Relaxed structures: CaGeO3

In CaGeO3, one O atom in 24 (4-fold site) was replaced by P, S or Se. All runs used one cell of 40 atoms, in which the atoms and the lattice relaxed.

CaGeO3 (Pnma), relaxed in HSE06:
{"group": "Pnma", "cell": {"a": 5.282, "b": 7.441, "c": 5.255}, "sites": [["Ca", "4c", 0.0345, 0.25, 0.5069], ["Ge", "4a", 0, 0, 0], ["O", "4c", 0.0123, 0.75, 0.9331], ["O", "8d", 0.2149, 0.5348, 0.286]]}

CaGeO3 (Pnma), relaxed in r2SCAN+D3(BJ)-ATM:
{"group": "Pnma", "cell": {"a": 5.273, "b": 7.433, "c": 5.25}, "sites": [["Ca", "4c", 0.0349, 0.25, 0.5069], ["Ge", "4a", 0, 0, 0], ["O", "4c", 0.0115, 0.75, 0.9323], ["O", "8d", 0.2145, 0.5352, 0.2864]]}

P substituting for O (4-fold site) in CaGeO3 (Pnma), 1 in 24, spin-polarized, relaxed in HSE06:
40
Lattice="-5.3974 0 -5.3919 5.322 0 -5.3155 0.0377 -7.5676 5.3537" pbc="T T T"
Ca -0.272 -1.942 -8.004
Ge -2.742 -0.036 -8.014
O 1.12 -3.523 -6.911
O 1.051 -0.367 -6.888
O -1.472 -3.394 -6.487
O -1.61 -0.274 -6.522
O 3.888 -0.39 -6.449
O -0.113 -5.676 -5.677
Ca -2.926 -1.949 -5.468
Ge -0.055 -3.737 -5.382
Ca 2.433 -1.835 -5.43
Ge -0.03 -0.014 -5.373
O 0.082 -1.872 -4.96
O 1.455 -4.027 -4.279
O -1.165 -7.363 -3.775
O -1.165 -3.989 -3.775
O -2.63 -1.897 -3.115
O 2.729 -1.887 -3.077
Ge -2.795 -0.13 -2.868
Ge 2.565 -3.654 -2.83
Ca 0.013 -5.676 -2.702
Ge -2.704 -3.747 -2.66
Ca -0.235 -1.842 -2.65
O -2.713 -5.676 -2.382
P 2.722 -5.676 -1.939
O 1.157 -0.261 -1.558
O 1.089 -3.416 -1.534
O -1.572 -3.51 -1.168
O -0.096 -5.676 -0.398
Ca -2.489 -5.676 -0.027
Ge 0.007 -3.77 -0.02
Ge -0.017 -0.047 -0.029
O 0.12 -1.912 0.394
Ca 3.014 -5.676 0.578
O -3.867 -7.324 1.036
O 1.54 -7.311 1.183
O 1.54 -4.04 1.183
O -1.137 -7.308 1.444
O -1.137 -4.044 1.444
Ca 0.262 -5.676 2.624

P substituting for O (4-fold site) in CaGeO3 (Pnma), 1 in 24, spin-polarized, relaxed in PBEsol:
40
Lattice="-5.4102 0 -5.3907 5.3475 0 -5.3273 0.0313 -7.5722 5.359" pbc="T T T"
Ca -0.292 -1.935 -8.006
Ge -2.746 -0.037 -8.014
O 1.107 -3.498 -6.937
O 1.051 -0.386 -6.908
O -1.495 -3.382 -6.482
O 3.884 -0.404 -6.451
O -1.629 -0.3 -6.502
O -0.133 -5.679 -5.718
Ca -2.96 -1.949 -5.475
Ge -0.053 -3.74 -5.388
Ca 2.419 -1.837 -5.443
Ge -0.024 -0.01 -5.38
O 0.099 -1.878 -4.935
O 1.473 -4.072 -4.296
O -1.142 -7.349 -3.75
O -1.142 -4.009 -3.75
O -2.621 -1.9 -3.152
O 2.758 -1.886 -3.12
Ge -2.799 -0.124 -2.862
Ge 2.58 -3.662 -2.831
Ca 0.087 -5.679 -2.731
Ge -2.715 -3.749 -2.655
Ca -0.261 -1.851 -2.647
O -2.742 -5.679 -2.353
P 2.77 -5.679 -1.917
O 1.138 -0.289 -1.578
O 1.083 -3.4 -1.549
O -1.598 -3.486 -1.144
O -0.104 -5.679 -0.441
Ca -2.461 -5.679 -0.018
Ge 0.008 -3.776 -0.021
Ge -0.022 -0.046 -0.029
O 0.13 -1.908 0.424
Ca 3.047 -5.679 0.597
O -3.875 -7.286 1.031
O 1.56 -7.297 1.164
O 1.56 -4.061 1.164
O -1.126 -7.283 1.458
O -1.126 -4.076 1.458
Ca 0.277 -5.679 2.618

P substituting for O (4-fold site) in CaGeO3 (Pnma), 1 in 24, spin-polarized, relaxed in r2SCAN:
40
Lattice="-5.3978 0 -5.393 5.3272 0 -5.3215 0.0353 -7.5796 5.3573" pbc="T T T"
Ca -0.273 -1.943 -8.011
Ge -2.74 -0.036 -8.019
O 1.117 -3.527 -6.92
O 1.052 -0.376 -6.896
O -1.477 -3.393 -6.49
O 3.885 -0.397 -6.454
O -1.611 -0.276 -6.521
O -0.108 -5.685 -5.686
Ca -2.93 -1.945 -5.467
Ge -0.053 -3.742 -5.386
Ca 2.432 -1.845 -5.431
Ge -0.028 -0.013 -5.377
O 0.08 -1.875 -4.962
O 1.463 -4.033 -4.285
O -1.156 -7.375 -3.773
O -1.156 -3.994 -3.773
O -2.633 -1.903 -3.119
O 2.73 -1.886 -3.083
Ge -2.793 -0.131 -2.86
Ge 2.569 -3.659 -2.824
Ca 0.024 -5.685 -2.707
Ge -2.705 -3.753 -2.661
Ca -0.237 -1.847 -2.654
O -2.711 -5.685 -2.379
P 2.724 -5.685 -1.944
O 1.152 -0.262 -1.563
O 1.088 -3.414 -1.538
O -1.575 -3.514 -1.163
O -0.097 -5.685 -0.401
Ca -2.489 -5.685 -0.024
Ge 0.007 -3.777 -0.019
Ge -0.017 -0.048 -0.028
O 0.116 -1.915 0.396
Ca 3.025 -5.685 0.574
O -3.865 -7.336 1.036
O 1.545 -7.32 1.175
O 1.545 -4.05 1.175
O -1.134 -7.319 1.452
O -1.134 -4.05 1.452
Ca 0.263 -5.685 2.622

P substituting for O (4-fold site) in CaGeO3 (Pnma), 1 in 24, spin-polarized, relaxed in r2SCAN+D3(BJ)-ATM:
40
Lattice="-5.3739 0 -5.3694 5.3144 0 -5.309 0.0297 -7.57 5.3392" pbc="T T T"
Ca -0.259 -1.935 -7.988
Ge -2.723 -0.035 -7.99
O 1.115 -3.526 -6.899
O 1.056 -0.375 -6.872
O -1.474 -3.384 -6.475
O -1.599 -0.274 -6.496
O 3.87 -0.401 -6.445
O -0.102 -5.677 -5.669
Ge -0.047 -3.737 -5.369
Ca -2.915 -1.935 -5.442
Ca 2.43 -1.85 -5.412
Ge -0.022 -0.012 -5.36
O 0.079 -1.874 -4.949
O 1.465 -4.025 -4.271
O -1.146 -7.366 -3.762
O -1.146 -3.988 -3.762
O -2.625 -1.905 -3.105
O 2.719 -1.88 -3.074
Ge 2.574 -3.652 -2.806
Ge -2.77 -0.133 -2.836
Ca 0.034 -5.677 -2.701
Ge -2.693 -3.75 -2.651
Ca -0.23 -1.85 -2.648
O -2.697 -5.677 -2.367
P 2.713 -5.677 -1.941
O 1.145 -0.259 -1.56
O 1.086 -3.41 -1.533
O -1.569 -3.511 -1.157
O -0.097 -5.677 -0.397
Ca -2.483 -5.677 -0.014
Ge 0.008 -3.773 -0.02
Ge -0.018 -0.048 -0.03
O 0.109 -1.911 0.39
Ca 3.013 -5.677 0.569
O -3.85 -7.33 1.038
O 1.54 -7.311 1.168
O 1.54 -4.044 1.168
O -1.128 -7.313 1.452
O -1.128 -4.042 1.452
Ca 0.26 -5.677 2.612

S substituting for O (4-fold site) in CaGeO3 (Pnma), 1 in 24, relaxed in HSE06:
40
Lattice="-5.2911 0 -5.2838 5.2874 0 -5.28 0.0019 -7.6698 5.2819" pbc="T T T"
Ca -0.185 -1.939 -7.906
Ge -2.66 -0.001 -7.909
O 1.129 -3.598 -6.822
O 1.115 -0.391 -6.795
O -1.471 -3.406 -6.435
O 3.819 -0.429 -6.433
O -1.525 -0.249 -6.432
O -0.042 -5.752 -5.59
Ge -0.013 -3.798 -5.303
Ca -2.838 -1.899 -5.348
Ca 2.451 -1.936 -5.346
Ge 0.005 -0.024 -5.294
O 0.087 -1.919 -4.929
O 1.505 -4.033 -4.191
O -1.128 -7.429 -3.761
O -1.128 -4.076 -3.761
O -2.597 -1.98 -3.032
O 2.692 -1.855 -3.03
Ge 2.614 -3.639 -2.694
Ge -2.675 -0.196 -2.696
Ca 0.064 -5.752 -2.646
Ge -2.658 -3.834 -2.627
Ca -0.183 -1.896 -2.624
O -2.672 -5.752 -2.342
S 2.694 -5.752 -2.1
O 1.117 -3.444 -1.513
O 1.131 -0.237 -1.54
O -1.523 -3.586 -1.15
O -0.109 -5.752 -0.33
Ca -2.496 -5.752 0.042
Ge 0.007 -3.811 -0.012
Ge -0.011 -0.037 -0.021
Ca 2.917 -5.752 0.414
O 0.088 -1.916 0.353
O -3.782 -7.472 1.089
O 1.51 -7.407 1.132
O 1.51 -4.098 1.132
O -1.124 -7.498 1.472
O -1.124 -4.007 1.472
Ca 0.161 -5.752 2.583

S substituting for O (4-fold site) in CaGeO3 (Pnma), 1 in 24, relaxed in PBEsol:
40
Lattice="-5.3181 0 -5.2969 5.3106 0 -5.2894 0.0037 -7.6652 5.2932" pbc="T T T"
Ca -0.224 -1.935 -7.915
Ge -2.678 0 -7.922
O 1.111 -3.564 -6.853
O 1.102 -0.411 -6.826
O -1.495 -3.386 -6.432
O 3.819 -0.447 -6.428
O -1.558 -0.278 -6.424
O -0.054 -5.749 -5.627
Ca -2.889 -1.902 -5.37
Ca 2.426 -1.93 -5.366
Ge -0.018 -3.797 -5.313
Ge 0.002 -0.018 -5.307
O 0.097 -1.919 -4.905
O 1.519 -4.074 -4.211
O -1.115 -7.404 -3.74
O -1.115 -4.094 -3.74
O -2.593 -1.975 -3.078
O 2.721 -1.858 -3.074
Ca 0.126 -5.749 -2.681
Ge 2.618 -3.644 -2.705
Ge -2.696 -0.189 -2.709
Ge -2.674 -3.832 -2.629
Ca -0.22 -1.897 -2.622
O -2.708 -5.749 -2.315
S 2.737 -5.749 -2.07
O 1.115 -0.269 -1.56
O 1.105 -3.421 -1.533
O -1.554 -3.555 -1.131
O -0.118 -5.749 -0.384
Ca -2.467 -5.749 0.045
Ge 0.006 -3.815 -0.014
Ge -0.015 -0.035 -0.02
Ca 2.963 -5.749 0.438
O 0.101 -1.914 0.389
O -3.791 -7.424 1.079
O 1.533 -7.381 1.118
O 1.533 -4.117 1.118
O -1.114 -7.45 1.484
O -1.114 -4.048 1.484
Ca 0.181 -5.749 2.591

S substituting for O (4-fold site) in CaGeO3 (Pnma), 1 in 24, relaxed in r2SCAN:
40
Lattice="-5.2972 0 -5.2901 5.2926 0 -5.2855 0.0023 -7.678 5.2878" pbc="T T T"
Ca -0.191 -1.94 -7.916
Ge -2.663 -0.001 -7.918
O 1.124 -3.6 -6.834
O 1.111 -0.395 -6.806
O -1.477 -3.408 -6.437
O 3.818 -0.431 -6.435
O -1.532 -0.251 -6.434
O -0.038 -5.758 -5.598
Ca -2.846 -1.901 -5.353
Ca 2.449 -1.938 -5.35
Ge -0.013 -3.801 -5.309
Ge 0.004 -0.023 -5.3
O 0.084 -1.921 -4.932
O 1.509 -4.039 -4.199
O -1.124 -7.438 -3.758
O -1.124 -4.078 -3.758
O -2.603 -1.982 -3.037
O 2.692 -1.857 -3.035
Ca 0.069 -5.758 -2.651
Ge 2.615 -3.644 -2.696
Ge -2.68 -0.195 -2.698
Ge -2.661 -3.838 -2.63
Ca -0.189 -1.899 -2.628
O -2.674 -5.758 -2.342
S 2.7 -5.758 -2.103
O 1.114 -3.444 -1.518
O 1.127 -0.239 -1.546
O -1.53 -3.588 -1.146
O -0.11 -5.758 -0.334
Ca -2.496 -5.758 0.041
Ge 0.006 -3.816 -0.012
Ge -0.01 -0.038 -0.021
Ca 2.93 -5.758 0.413
O 0.086 -1.918 0.356
O -3.783 -7.478 1.086
O 1.517 -7.413 1.128
O 1.517 -4.104 1.128
O -1.12 -7.504 1.477
O -1.12 -4.013 1.477
Ca 0.168 -5.758 2.582

S substituting for O (4-fold site) in CaGeO3 (Pnma), 1 in 24, relaxed in r2SCAN+D3(BJ)-ATM:
40
Lattice="-5.284 0 -5.2775 5.2793 0 -5.2728 0.0023 -7.661 5.2752" pbc="T T T"
Ca -0.191 -1.935 -7.897
Ge -2.657 -0.001 -7.899
O 1.119 -3.592 -6.819
O 1.107 -0.392 -6.791
O -1.476 -3.401 -6.421
O 3.806 -0.43 -6.418
O -1.529 -0.25 -6.417
O -0.036 -5.746 -5.586
Ge -0.013 -3.794 -5.296
Ca -2.84 -1.896 -5.34
Ca 2.442 -1.935 -5.337
Ge 0.004 -0.023 -5.288
O 0.082 -1.917 -4.921
O 1.507 -4.03 -4.19
O -1.119 -7.422 -3.748
O -1.119 -4.069 -3.748
O -2.598 -1.979 -3.03
O 2.684 -1.852 -3.028
Ge 2.609 -3.637 -2.689
Ge -2.672 -0.194 -2.691
Ca 0.071 -5.746 -2.644
Ge -2.654 -3.829 -2.624
Ca -0.188 -1.895 -2.622
O -2.665 -5.746 -2.336
S 2.695 -5.746 -2.097
O 1.109 -3.438 -1.516
O 1.122 -0.238 -1.544
O -1.527 -3.58 -1.142
O -0.108 -5.746 -0.332
Ca -2.489 -5.746 0.041
Ge 0.006 -3.808 -0.012
Ge -0.011 -0.037 -0.021
Ca 2.924 -5.746 0.412
O 0.084 -1.914 0.355
O -3.772 -7.461 1.083
O 1.514 -7.397 1.123
O 1.514 -4.095 1.123
O -1.117 -7.487 1.476
O -1.117 -4.005 1.476
Ca 0.168 -5.746 2.575

Se substituting for O (4-fold site) in CaGeO3 (Pnma), 1 in 24, relaxed in HSE06:
40
Lattice="-5.3048 0 -5.3087 5.2892 0 -5.2929 0.0078 -7.7289 5.3008" pbc="T T T"
Ca -0.197 -1.962 -7.937
O 1.123 -3.629 -6.857
O 1.107 -0.429 -6.818
O -1.465 -3.408 -6.457
O -1.536 -0.248 -6.463
O -0.028 -5.797 -5.594
Ca -2.85 -1.918 -5.383
Ca 2.447 -1.946 -5.376
Ge -0.021 -3.814 -5.327
Ge 0 -0.033 -5.312
O 0.087 -1.928 -4.942
O 1.508 -4.029 -4.231
O -1.126 -7.499 -3.766
O -1.126 -4.094 -3.766
O -2.601 -2.008 -3.058
O 2.696 -1.856 -3.05
Ge 2.6 -3.63 -2.734
Ge -2.697 -0.235 -2.742
Ca -0.014 -5.797 -2.617
Ge -2.666 -3.854 -2.637
Ca -0.189 -1.902 -2.637
Ge 2.631 -0.01 -2.629
O -2.66 -5.797 -2.359
Se 2.68 -5.797 -2.05
O 1.131 -0.235 -1.556
O 1.115 -3.436 -1.517
O -1.528 -3.617 -1.162
O -1.457 -0.457 -1.156
O -0.136 -5.797 -0.315
Ca -2.521 -5.797 0.035
Ge 0.007 -3.831 -0.011
Ge -0.013 -0.05 -0.026
O 0.095 -1.937 0.359
Ca 2.958 -5.797 0.508
O -3.781 -7.564 1.062
O 1.518 -7.457 1.139
O 1.518 -4.136 1.139
O -1.121 -7.572 1.47
O -1.121 -4.022 1.47
Ca 0.186 -5.797 2.578

Se substituting for O (4-fold site) in CaGeO3 (Pnma), 1 in 24, relaxed in PBEsol:
40
Lattice="-5.3387 0 -5.3268 5.3175 0 -5.3054 0.0106 -7.7093 5.3161" pbc="T T T"
Ca -0.242 -1.96 -7.953
Ge -2.696 -0.009 -7.954
O 1.105 -3.589 -6.89
O 1.089 -0.447 -6.854
O -1.494 -3.384 -6.456
O -1.576 -0.282 -6.457
O 3.834 -0.47 -6.446
O -0.046 -5.782 -5.63
Ca -2.907 -1.921 -5.41
Ca 2.421 -1.934 -5.399
Ge -0.031 -3.808 -5.341
Ge -0.006 -0.025 -5.332
O 0.101 -1.927 -4.919
O 1.513 -4.082 -4.246
O -1.115 -7.463 -3.744
O -1.115 -4.101 -3.744
O -2.602 -1.996 -3.108
O 2.726 -1.859 -3.098
Ge 2.593 -3.631 -2.75
Ge -2.735 -0.224 -2.761
Ca 0.083 -5.782 -2.679
Ge -2.685 -3.845 -2.637
Ca -0.232 -1.894 -2.637
O -2.697 -5.782 -2.334
Se 2.77 -5.782 -2.015
O 1.116 -0.266 -1.574
O 1.099 -3.408 -1.538
O -1.565 -3.573 -1.141
O -0.135 -5.782 -0.386
Ca -2.481 -5.782 0.033
Ge 0.005 -3.83 -0.016
Ge -0.02 -0.046 -0.025
O 0.111 -1.928 0.397
Ca 3.001 -5.782 0.542
O -3.804 -7.482 1.06
O 1.541 -7.418 1.129
O 1.541 -4.146 1.129
O -1.115 -7.501 1.474
O -1.115 -4.063 1.474
Ca 0.216 -5.782 2.587

Se substituting for O (4-fold site) in CaGeO3 (Pnma), 1 in 24, relaxed in r2SCAN:
40
Lattice="-5.3109 0 -5.314 5.2945 0 -5.2975 0.0082 -7.7391 5.3058" pbc="T T T"
Ca -0.204 -1.962 -7.945
O 1.117 -3.632 -6.869
O 1.103 -0.433 -6.827
O -1.473 -3.408 -6.458
O -1.544 -0.251 -6.463
O -0.023 -5.804 -5.602
Ca -2.859 -1.92 -5.387
Ca 2.443 -1.95 -5.379
Ge -0.02 -3.818 -5.332
Ge -0.002 -0.033 -5.317
O 0.084 -1.93 -4.944
O 1.514 -4.036 -4.239
O -1.119 -7.511 -3.763
O -1.119 -4.098 -3.763
O -2.607 -2.011 -3.063
O 2.695 -1.858 -3.054
Ge 2.601 -3.635 -2.735
Ge -2.701 -0.235 -2.743
Ca -0.006 -5.804 -2.622
Ge -2.67 -3.859 -2.64
Ca -0.196 -1.907 -2.639
Ge 2.633 -0.011 -2.631
O -2.661 -5.804 -2.358
Se 2.688 -5.804 -2.053
O 1.125 -0.238 -1.563
O 1.111 -3.437 -1.521
O -1.536 -3.619 -1.157
O -1.464 -0.461 -1.152
O -0.138 -5.804 -0.318
Ca -2.521 -5.804 0.034
Ge 0.006 -3.837 -0.011
Ge -0.012 -0.051 -0.026
O 0.092 -1.939 0.362
Ca 2.974 -5.804 0.506
O -3.781 -7.572 1.058
O 1.526 -7.464 1.132
O 1.526 -4.144 1.132
O -1.117 -7.579 1.477
O -1.117 -4.029 1.477
Ca 0.193 -5.804 2.576

Se substituting for O (4-fold site) in CaGeO3 (Pnma), 1 in 24, relaxed in r2SCAN+D3(BJ)-ATM:
40
Lattice="-5.2989 0 -5.3029 5.2794 0 -5.2833 0.0097 -7.7187 5.2931" pbc="T T T"
Ca -0.206 -1.958 -7.927
O 1.11 -3.623 -6.853
O 1.096 -0.431 -6.813
O -1.472 -3.402 -6.44
O 3.817 -0.457 -6.43
O -1.544 -0.25 -6.445
O -0.021 -5.789 -5.587
Ca -2.853 -1.916 -5.375
Ca 2.436 -1.943 -5.365
Ge -0.022 -3.809 -5.319
Ge -0.003 -0.031 -5.305
O 0.081 -1.925 -4.932
O 1.509 -4.027 -4.229
O -1.116 -7.492 -3.752
O -1.116 -4.086 -3.752
O -2.603 -2.007 -3.056
O 2.686 -1.853 -3.047
Ge 2.593 -3.627 -2.729
Ge -2.696 -0.233 -2.739
Ca -0.003 -5.789 -2.618
Ge -2.663 -3.85 -2.634
Ca -0.196 -1.901 -2.634
Ge 2.626 -0.01 -2.624
O -2.655 -5.789 -2.352
Se 2.68 -5.789 -2.046
O 1.12 -0.237 -1.56
O 1.106 -3.428 -1.52
O -1.534 -3.61 -1.152
O -0.137 -5.789 -0.317
Ca -2.515 -5.789 0.033
Ge 0.007 -3.828 -0.012
Ge -0.012 -0.051 -0.026
O 0.091 -1.934 0.361
Ca 2.969 -5.789 0.505
O -3.77 -7.551 1.054
O 1.524 -7.445 1.127
O 1.524 -4.133 1.127
O -1.113 -7.558 1.476
O -1.113 -4.02 1.476
Ca 0.193 -5.789 2.57
